Relaxed structures: ZnAl2SnN4

One point defect at a time was put into ZnAl2SnN4: Al vacancy (site 2 of 2); Sn vacancy; Li interstitial. The perfect cell has 32 atoms. Its lattice was held, and the atoms relaxed.

ZnAl2SnN4 (Pm), relaxed in r2SCAN+D3(BJ)-ATM:
{"group": "Pm", "cell": {"a": 5.268, "b": 3.229, "c": 5.564, "beta": 90.0}, "sites": [["Al", "1a", 0.502, 0, 0.3217], ["Al", "1b", 0.4952, 0.5, 0.844], ["N", "1a", 0.1438, 0, 0.3291], ["N", "1a", 0.6038, 0, 0.9986], ["N", "1b", 0.1413, 0.5, 0.8408], ["N", "1b", 0.6042, 0.5, 0.4974], ["Sn", "1b", 0.0021, 0.5, 0.5074], ["Zn", "1a", 0.9907, 0, 0.9943]]}

A neutral Al vacancy (site 2 of 2) in ZnAl2SnN4 (Pm), 32-atom cell, spin-polarized, relaxed in r2SCAN:
31
Lattice="-5.2801 0 -5.5788 5.2797 0 -5.5784 5.2799 -6.4732 0.0002" pbc="T T T"
Al 2.63 -3.232 -9.32
N -0.753 0 -9.323
N 2.085 -4.866 -8.387
Sn 5.35 -4.862 -8.359
Sn 0.07 -1.611 -8.359
N 2.06 -1.855 -8.218
Al 2.661 -4.797 -6.494
N 4.531 -4.838 -6.496
Al -2.619 -1.676 -6.494
N -0.749 -1.635 -6.496
Al 7.9 -4.825 -6.442
Al 2.62 -1.648 -6.442
N 4.512 -1.622 -6.448
N -3.321 0 -5.948
Zn 0.026 0 -5.664
Zn 0.06 -3.228 -5.586
Zn 5.34 -3.245 -5.585
Zn -5.245 0 -5.577
N 2.083 0 -5.57
N 2.082 -3.256 -5.534
N 7.362 -3.217 -5.534
N -0.493 0 -3.811
N -0.76 -3.253 -3.746
Al 2.63 -3.241 -3.741
N 4.52 -3.22 -3.745
Al 2.609 0 -3.749
N 2.085 -1.607 -2.808
Sn 5.256 -4.827 -2.743
Sn -0.024 -1.646 -2.743
N 2.061 -4.619 -2.639
N 4.512 -4.851 -0.869

A neutral Al vacancy (site 2 of 2) in ZnAl2SnN4 (Pm), 32-atom cell, spin-polarized, relaxed in PBEsol:
31
Lattice="-5.2755 0 -5.5769 5.2761 0 -5.5775 5.2758 -6.4742 -0.0003" pbc="T T T"
Al 2.628 -3.236 -9.32
N -0.748 0 -9.334
N 2.087 -4.864 -8.385
Sn 5.345 -4.86 -8.355
Sn 0.069 -1.614 -8.355
N 2.064 -1.852 -8.216
Al 2.653 -4.809 -6.489
N 4.536 -4.845 -6.484
Al -2.623 -1.665 -6.488
N -0.74 -1.629 -6.483
Al 7.9 -4.827 -6.436
Al 2.624 -1.647 -6.436
N 4.52 -1.628 -6.436
N -3.327 0 -5.94
Zn 0.063 -3.228 -5.589
Zn 5.339 -3.247 -5.59
Zn -5.227 0 -5.581
Zn 0.03 0 -5.648
N 2.081 0 -5.574
N 2.075 -3.257 -5.537
N 7.351 -3.217 -5.537
N -0.752 -3.251 -3.754
N 4.524 -3.223 -3.755
N -0.537 0 -3.815
Al 2.628 -3.239 -3.743
Al 2.599 0 -3.748
N 2.087 -1.61 -2.808
Sn 5.246 -4.847 -2.749
Sn -0.03 -1.628 -2.748
N 2.064 -4.622 -2.639
N 4.52 -4.846 -0.859

A neutral Al vacancy (site 2 of 2) in ZnAl2SnN4 (Pm), 32-atom cell, spin-polarized, relaxed in r2SCAN+D3(BJ)-ATM:
31
Lattice="-5.2684 0 -5.5643 5.2682 0 -5.5641 5.2683 -6.4589 0.0001" pbc="T T T"
Al 2.624 -3.226 -9.296
N -0.753 0 -9.299
N 2.078 -4.856 -8.364
Sn 5.344 -4.852 -8.339
Sn 0.075 -1.607 -8.339
N 2.064 -1.843 -8.201
Al 2.655 -4.785 -6.476
N 4.522 -4.826 -6.48
Al -2.614 -1.673 -6.476
N -0.746 -1.633 -6.48
Al 7.883 -4.817 -6.425
Al 2.614 -1.642 -6.425
N 4.503 -1.616 -6.428
N -3.31 0 -5.925
Zn 0.061 -3.221 -5.572
Zn 5.329 -3.238 -5.572
Zn -5.23 0 -5.559
Zn 0.024 0 -5.65
N 2.075 0 -5.555
N 2.077 -3.247 -5.521
N 7.346 -3.212 -5.521
N -0.51 0 -3.803
N -0.757 -3.248 -3.737
Al 2.625 -3.233 -3.731
N 4.511 -3.211 -3.737
Al 2.602 0 -3.738
N 2.078 -1.603 -2.799
Sn 5.24 -4.818 -2.738
Sn -0.028 -1.641 -2.738
N 2.064 -4.616 -2.637
N 4.503 -4.842 -0.864

A neutral Sn vacancy in ZnAl2SnN4 (Pm), 32-atom cell, spin-polarized, relaxed in r2SCAN:
31
Lattice="-5.2801 0 -5.5788 5.2797 0 -5.5784 5.2799 -6.4732 0.0002" pbc="T T T"
N -0.805 -0.005 -9.379
Al 2.615 -3.264 -9.336
N 2.039 -4.855 -8.371
N 2.092 -1.614 -8.37
Sn 0 -1.526 -8.336
Al 2.603 -4.855 -6.488
Al 7.911 -4.855 -6.459
N -0.739 -1.626 -6.456
N 4.54 -1.611 -6.456
N 4.483 -4.855 -6.374
Al -2.628 -1.627 -6.449
Al 2.652 -1.61 -6.449
Zn 5.347 -6.467 -5.64
N 7.363 -6.47 -5.577
Zn 0.054 -6.423 -5.554
Zn 0.054 -3.287 -5.554
N 2.086 -3.232 -5.592
Zn 5.347 -3.243 -5.64
N 7.363 -3.24 -5.577
N -3.194 -0.005 -5.592
Al 7.895 -6.445 -3.757
N -0.805 -3.232 -3.801
Al 2.643 -3.231 -3.784
N 4.556 -3.189 -3.762
Al -2.637 -0.005 -3.784
N -0.724 -0.048 -3.762
N 2.338 -4.855 -2.799
Sn 5.217 -4.855 -2.782
Sn 0 -1.711 -2.757
N 2.092 -1.623 -2.791
N 4.524 -4.855 -0.9

A neutral Sn vacancy in ZnAl2SnN4 (Pm), 32-atom cell, spin-polarized, relaxed in PBEsol:
31
Lattice="-5.2755 0 -5.5769 5.2761 0 -5.5775 5.2758 -6.4742 -0.0003" pbc="T T T"
N 4.478 -6.455 -9.381
Al 2.616 -3.268 -9.332
N 2.026 -4.856 -8.367
N 2.098 -1.612 -8.367
Sn 0.006 -1.504 -8.345
Al 2.597 -4.856 -6.489
Al 7.89 -4.856 -6.477
Al -2.631 -1.628 -6.451
N -0.73 -1.624 -6.454
Al 2.645 -1.609 -6.451
N 4.546 -1.613 -6.454
N 4.478 -4.856 -6.359
Zn 5.341 -6.455 -5.636
N 7.347 -6.47 -5.58
Zn 5.341 -3.256 -5.636
N 2.074 -3.229 -5.591
N 7.347 -3.241 -5.58
N -3.202 -0.008 -5.591
Zn 0.051 -6.439 -5.548
Zn 0.051 -3.273 -5.548
Al 2.641 -6.465 -3.774
Al 7.892 -6.444 -3.755
N -0.798 -3.256 -3.803
Al 2.641 -3.246 -3.774
N 4.566 -3.178 -3.771
N -0.709 -0.06 -3.771
N 2.364 -4.856 -2.798
Sn 5.194 -4.856 -2.779
Sn 0.005 -1.733 -2.768
N 2.098 -1.625 -2.79
N 4.528 -4.856 -0.874

A neutral Sn vacancy in ZnAl2SnN4 (Pm), 32-atom cell, spin-polarized, relaxed in r2SCAN+D3(BJ)-ATM:
31
Lattice="-5.2684 0 -5.5643 5.2682 0 -5.5641 5.2683 -6.4589 0.0001" pbc="T T T"
N 4.47 -6.45 -9.348
Al 2.612 -3.26 -9.31
N 2.032 -4.844 -8.349
N 2.09 -1.611 -8.349
Sn 0.001 -1.519 -8.315
Al 2.597 -4.844 -6.475
N 4.476 -4.844 -6.369
Al 7.889 -4.844 -6.444
Al -2.622 -1.624 -6.433
N -0.737 -1.625 -6.437
Al 2.646 -1.606 -6.433
N 4.532 -1.604 -6.437
Zn 5.336 -6.452 -5.627
N 7.346 -6.456 -5.562
N 2.082 -3.225 -5.579
Zn 5.336 -3.237 -5.627
N 7.346 -3.232 -5.562
N -3.187 -0.004 -5.58
Zn 0.055 -6.407 -5.537
Zn 0.055 -3.282 -5.537
N -0.799 -3.238 -3.783
Al 2.635 -3.225 -3.773
N 4.545 -3.18 -3.755
Al -2.634 -0.004 -3.773
N -0.723 -0.05 -3.755
Al 7.88 -6.429 -3.746
N 2.326 -4.844 -2.792
Sn 5.203 -4.844 -2.776
Sn 0.001 -1.71 -2.751
N 2.09 -1.618 -2.784
N 4.511 -4.844 -0.896

A neutral Li interstitial in ZnAl2SnN4 (Pm), 32-atom cell, relaxed in r2SCAN:
33
Lattice="-5.2801 0 -5.5788 5.2797 0 -5.5784 5.2799 -6.4732 0.0002" pbc="T T T"
Li 0.963 -1.618 -10.487
Al 2.662 -3.266 -9.334
N -0.728 -0.041 -9.337
N 2.116 -4.876 -8.379
N 2.105 -1.618 -8.403
Sn 5.283 -4.881 -8.343
Sn -0.035 -1.618 -8.192
N 4.484 -4.976 -6.499
Al 2.631 -4.901 -6.454
Al 7.911 -4.809 -6.454
Al -2.572 -1.618 -6.494
Al 2.701 -1.618 -6.448
N 4.588 -1.618 -6.404
N -0.749 -1.618 -6.349
Zn 5.187 -3.409 -5.667
N 7.402 -6.461 -5.596
Zn 0.088 -3.229 -5.553
N 2.122 -3.249 -5.596
N 7.309 -3.191 -5.561
N -3.251 -0.045 -5.561
Zn 0.088 -0.008 -5.553
Al 2.662 -6.444 -3.756
Al 2.658 -3.229 -3.788
N 4.552 -3.195 -3.758
Al 2.658 -0.007 -3.788
N 4.532 -6.469 -3.716
N -0.748 -3.241 -3.716
N 2.116 -4.834 -2.801
Sn 5.284 -4.829 -2.765
N 2.144 -1.618 -2.806
Sn 0.017 -1.618 -2.724
N 4.484 -4.734 -0.92
Zn 5.188 -6.301 -0.088

A neutral Li interstitial in ZnAl2SnN4 (Pm), 32-atom cell, relaxed in PBEsol:
33
Lattice="-5.2755 0 -5.5769 5.2761 0 -5.5775 5.2758 -6.4742 -0.0003" pbc="T T T"
Li 0.951 -1.619 -10.473
Al 2.657 -3.267 -9.333
N -0.719 -0.044 -9.343
N 2.117 -4.878 -8.377
N 2.103 -1.619 -8.399
Sn 5.28 -4.882 -8.341
Sn -0.036 -1.619 -8.181
N 4.485 -4.981 -6.49
Al 2.625 -4.903 -6.453
Al 7.901 -4.808 -6.453
Al -2.574 -1.619 -6.491
Al 2.698 -1.619 -6.45
N 4.59 -1.619 -6.395
N -0.745 -1.619 -6.331
Zn 5.189 -3.412 -5.672
N 7.391 -6.462 -5.6
Zn 0.094 -3.23 -5.551
N 2.115 -3.25 -5.599
N 7.294 -3.192 -5.562
N -3.258 -0.045 -5.562
Zn 0.094 -0.007 -5.551
Al 2.657 -6.444 -3.756
Al 2.655 -3.23 -3.79
N 4.556 -3.193 -3.767
Al 2.655 -0.007 -3.79
N 4.533 -6.47 -3.724
N -0.743 -3.241 -3.723
N 2.117 -4.833 -2.799
Sn 5.28 -4.829 -2.764
N 2.146 -1.619 -2.806
Sn 0.019 -1.619 -2.721
N 4.485 -4.73 -0.913
Zn 5.189 -6.3 -0.094

A neutral Li interstitial in ZnAl2SnN4 (Pm), 32-atom cell, relaxed in r2SCAN+D3(BJ)-ATM:
33
Lattice="-5.2684 0 -5.5643 5.2682 0 -5.5641 5.2683 -6.4589 0.0001" pbc="T T T"
Li 0.953 -1.615 -10.458
Al 2.656 -3.258 -9.311
N -0.725 -0.043 -9.315
N 2.113 -4.865 -8.358
N 2.103 -1.615 -8.381
Sn 5.273 -4.871 -8.322
Sn -0.033 -1.615 -8.167
N 4.473 -4.968 -6.481
Al -2.569 -1.615 -6.476
Al 2.624 -4.891 -6.438
Al 7.892 -4.798 -6.438
Al 2.696 -1.615 -6.433
N 4.579 -1.615 -6.386
N -0.75 -1.615 -6.328
Zn 5.178 -3.403 -5.654
N 7.386 -6.446 -5.583
N 2.117 -3.242 -5.583
Zn 0.09 -3.221 -5.538
N 7.289 -3.185 -5.547
N -3.247 -0.045 -5.548
Zn 0.09 -0.008 -5.538
Al 2.653 -3.222 -3.779
N 4.544 -3.186 -3.75
Al 2.653 -0.008 -3.779
N 4.522 -6.454 -3.707
Al 2.656 -6.43 -3.747
N -0.747 -3.235 -3.707
N 2.113 -4.823 -2.794
Sn 5.273 -4.817 -2.758
N 2.141 -1.615 -2.799
Sn 0.018 -1.615 -2.717
N 4.473 -4.721 -0.917
Zn 5.178 -6.285 -0.089
